Relaxed structures: In2Ga2AlAs5

Biaxial strain was applied to In2Ga2AlAs5 in the (001) plane. Positive strain is tensile. Indices refer to the conventional cell of the ordered crystal (I-4m2). The atoms and the rest of the lattice relaxed, so that the only stress is the imposed one.

In2Ga2AlAs5 (I-4m2), relaxed in r2SCANh+SOC:
{"group": "I-4m2", "cell": {"a": 4.113, "c": 29.271}, "sites": [["Al", "2b", 0, 0, 0.5], ["As", "2d", 0, 0.5, 0.75], ["As", "4f", 0, 0.5, 0.1561], ["As", "4f", 0, 0.5, 0.5465], ["Ga", "4e", 0, 0, 0.2972], ["In", "4e", 0, 0, 0.1014]]}

In2Ga2AlAs5 (I-4m2), -1.6% biaxial strain in the (001) plane, relaxed in HSE06:
{"group": "I-4m2", "cell": {"a": 4.064, "c": 29.8}, "sites": [["Al", "2b", 0, 0, 0.5], ["As", "2d", 0, 0.5, 0.75], ["As", "4f", 0, 0.5, 0.1559], ["As", "4f", 0, 0.5, 0.5465], ["Ga", "4e", 0, 0, 0.2973], ["In", "4e", 0, 0, 0.1013]]}

In2Ga2AlAs5 (I-4m2), -1.6% biaxial strain in the (001) plane, relaxed in PBEsol:
{"group": "I-4m2", "cell": {"a": 4.056, "c": 29.646}, "sites": [["Al", "2b", 0, 0, 0.5], ["As", "2d", 0, 0.5, 0.75], ["As", "4f", 0, 0.5, 0.1562], ["As", "4f", 0, 0.5, 0.5466], ["Ga", "4e", 0, 0, 0.2971], ["In", "4e", 0, 0, 0.1015]]}

In2Ga2AlAs5 (I-4m2), -1.6% biaxial strain in the (001) plane, relaxed in r2SCAN:
{"group": "I-4m2", "cell": {"a": 4.061, "c": 29.743}, "sites": [["Al", "2b", 0, 0, 0.5], ["As", "2d", 0, 0.5, 0.75], ["As", "4f", 0, 0.5, 0.1563], ["As", "4f", 0, 0.5, 0.5465], ["Ga", "4e", 0, 0, 0.2971], ["In", "4e", 0, 0, 0.1014]]}

In2Ga2AlAs5 (I-4m2), -1.6% biaxial strain in the (001) plane, relaxed in r2SCANh+SOC:
{"group": "I-4m2", "cell": {"a": 4.047, "c": 29.715}, "sites": [["Al", "2b", 0, 0, 0.5], ["As", "2d", 0, 0.5, 0.75], ["As", "4f", 0, 0.5, 0.1562], ["As", "4f", 0, 0.5, 0.5466], ["Ga", "4e", 0, 0, 0.2972], ["In", "4e", 0, 0, 0.1014]]}

In2Ga2AlAs5 (I-4m2), -0.8% biaxial strain in the (001) plane, relaxed in HSE06:
{"group": "I-4m2", "cell": {"a": 4.097, "c": 29.58}, "sites": [["Al", "2b", 0, 0, 0.5], ["As", "2d", 0, 0.5, 0.75], ["As", "4f", 0, 0.5, 0.1559], ["As", "4f", 0, 0.5, 0.5465], ["Ga", "4e", 0, 0, 0.2973], ["In", "4e", 0, 0, 0.1012]]}

In2Ga2AlAs5 (I-4m2), -0.8% biaxial strain in the (001) plane, relaxed in PBEsol:
{"group": "I-4m2", "cell": {"a": 4.089, "c": 29.414}, "sites": [["Al", "2b", 0, 0, 0.5], ["As", "2d", 0, 0.5, 0.75], ["As", "4f", 0, 0.5, 0.1562], ["As", "4f", 0, 0.5, 0.5466], ["Ga", "4e", 0, 0, 0.2971], ["In", "4e", 0, 0, 0.1014]]}

In2Ga2AlAs5 (I-4m2), -0.8% biaxial strain in the (001) plane, relaxed in r2SCAN:
{"group": "I-4m2", "cell": {"a": 4.094, "c": 29.521}, "sites": [["Al", "2b", 0, 0, 0.5], ["As", "2d", 0, 0.5, 0.75], ["As", "4f", 0, 0.5, 0.1562], ["As", "4f", 0, 0.5, 0.5464], ["Ga", "4e", 0, 0, 0.2971], ["In", "4e", 0, 0, 0.1014]]}

In2Ga2AlAs5 (I-4m2), -0.8% biaxial strain in the (001) plane, relaxed in r2SCANh+SOC:
{"group": "I-4m2", "cell": {"a": 4.08, "c": 29.494}, "sites": [["Al", "2b", 0, 0, 0.5], ["As", "2d", 0, 0.5, 0.75], ["As", "4f", 0, 0.5, 0.1562], ["As", "4f", 0, 0.5, 0.5465], ["Ga", "4e", 0, 0, 0.2972], ["In", "4e", 0, 0, 0.1014]]}

In2Ga2AlAs5 (I-4m2), +0.8% biaxial strain in the (001) plane, relaxed in HSE06:
{"group": "I-4m2", "cell": {"a": 4.163, "c": 29.134}, "sites": [["Al", "2b", 0, 0, 0.5], ["As", "2d", 0, 0.5, 0.75], ["As", "4f", 0, 0.5, 0.1558], ["As", "4f", 0, 0.5, 0.5464], ["Ga", "4e", 0, 0, 0.2973], ["In", "4e", 0, 0, 0.1012]]}

In2Ga2AlAs5 (I-4m2), +0.8% biaxial strain in the (001) plane, relaxed in PBEsol:
{"group": "I-4m2", "cell": {"a": 4.155, "c": 28.94}, "sites": [["Al", "2b", 0, 0, 0.5], ["As", "2d", 0, 0.5, 0.75], ["As", "4f", 0, 0.5, 0.1561], ["As", "4f", 0, 0.5, 0.5465], ["Ga", "4e", 0, 0, 0.2972], ["In", "4e", 0, 0, 0.1014]]}

In2Ga2AlAs5 (I-4m2), +0.8% biaxial strain in the (001) plane, relaxed in r2SCAN:
{"group": "I-4m2", "cell": {"a": 4.16, "c": 29.068}, "sites": [["Al", "2b", 0, 0, 0.5], ["As", "2d", 0, 0.5, 0.75], ["As", "4f", 0, 0.5, 0.1562], ["As", "4f", 0, 0.5, 0.5463], ["Ga", "4e", 0, 0, 0.2971], ["In", "4e", 0, 0, 0.1013]]}

In2Ga2AlAs5 (I-4m2), +0.8% biaxial strain in the (001) plane, relaxed in r2SCANh+SOC:
{"group": "I-4m2", "cell": {"a": 4.146, "c": 29.044}, "sites": [["Al", "2b", 0, 0, 0.5], ["As", "2d", 0, 0.5, 0.75], ["As", "4f", 0, 0.5, 0.1561], ["As", "4f", 0, 0.5, 0.5464], ["Ga", "4e", 0, 0, 0.2972], ["In", "4e", 0, 0, 0.1013]]}

In2Ga2AlAs5 (I-4m2), +1.6% biaxial strain in the (001) plane, relaxed in HSE06:
{"group": "I-4m2", "cell": {"a": 4.196, "c": 28.907}, "sites": [["Al", "2b", 0, 0, 0.5], ["As", "2d", 0, 0.5, 0.75], ["As", "4f", 0, 0.5, 0.1558], ["As", "4f", 0, 0.5, 0.5463], ["Ga", "4e", 0, 0, 0.2973], ["In", "4e", 0, 0, 0.1011]]}

In2Ga2AlAs5 (I-4m2), +1.6% biaxial strain in the (001) plane, relaxed in PBEsol:
{"group": "I-4m2", "cell": {"a": 4.188, "c": 28.697}, "sites": [["Al", "2b", 0, 0, 0.5], ["As", "2d", 0, 0.5, 0.75], ["As", "4f", 0, 0.5, 0.1561], ["As", "4f", 0, 0.5, 0.5464], ["Ga", "4e", 0, 0, 0.2972], ["In", "4e", 0, 0, 0.1013]]}

In2Ga2AlAs5 (I-4m2), +1.6% biaxial strain in the (001) plane, relaxed in r2SCAN:
{"group": "I-4m2", "cell": {"a": 4.193, "c": 28.837}, "sites": [["Al", "2b", 0, 0, 0.5], ["As", "2d", 0, 0.5, 0.75], ["As", "4f", 0, 0.5, 0.1561], ["As", "4f", 0, 0.5, 0.5463], ["Ga", "4e", 0, 0, 0.2971], ["In", "4e", 0, 0, 0.1013]]}

In2Ga2AlAs5 (I-4m2), +1.6% biaxial strain in the (001) plane, relaxed in r2SCANh+SOC:
{"group": "I-4m2", "cell": {"a": 4.179, "c": 28.814}, "sites": [["Al", "2b", 0, 0, 0.5], ["As", "2d", 0, 0.5, 0.75], ["As", "4f", 0, 0.5, 0.1561], ["As", "4f", 0, 0.5, 0.5464], ["Ga", "4e", 0, 0, 0.2972], ["In", "4e", 0, 0, 0.1013]]}

In2Ga2AlAs5 (I-4m2), +1.6% biaxial strain in the (001) plane, other dimensions held, relaxed in HSE06:
{"group": "I-4m2", "cell": {"a": 4.196, "c": 29.358}, "sites": [["Al", "2b", 0, 0, 0.5], ["As", "2d", 0, 0.5, 0.75], ["As", "4f", 0, 0.5, 0.1557], ["As", "4f", 0, 0.5, 0.5464], ["Ga", "4e", 0, 0, 0.2973], ["In", "4e", 0, 0, 0.1011]]}

In2Ga2AlAs5 (I-4m2), +1.6% biaxial strain in the (001) plane, other dimensions held, relaxed in PBEsol:
{"group": "I-4m2", "cell": {"a": 4.188, "c": 29.179}, "sites": [["Al", "2b", 0, 0, 0.5], ["As", "2d", 0, 0.5, 0.75], ["As", "4f", 0, 0.5, 0.156], ["As", "4f", 0, 0.5, 0.5465], ["Ga", "4e", 0, 0, 0.2972], ["In", "4e", 0, 0, 0.1013]]}

In2Ga2AlAs5 (I-4m2), +1.6% biaxial strain in the (001) plane, other dimensions held, relaxed in r2SCAN:
{"group": "I-4m2", "cell": {"a": 4.193, "c": 29.296}, "sites": [["Al", "2b", 0, 0, 0.5], ["As", "2d", 0, 0.5, 0.75], ["As", "4f", 0, 0.5, 0.1561], ["As", "4f", 0, 0.5, 0.5464], ["Ga", "4e", 0, 0, 0.2972], ["In", "4e", 0, 0, 0.1013]]}

In2Ga2AlAs5 (I-4m2), +1.6% biaxial strain in the (001) plane, other dimensions held, relaxed in r2SCANh+SOC:
{"group": "I-4m2", "cell": {"a": 4.179, "c": 29.271}, "sites": [["Al", "2b", 0, 0, 0.5], ["As", "2d", 0, 0.5, 0.75], ["As", "4f", 0, 0.5, 0.156], ["As", "4f", 0, 0.5, 0.5465], ["Ga", "4e", 0, 0, 0.2972], ["In", "4e", 0, 0, 0.1013]]}
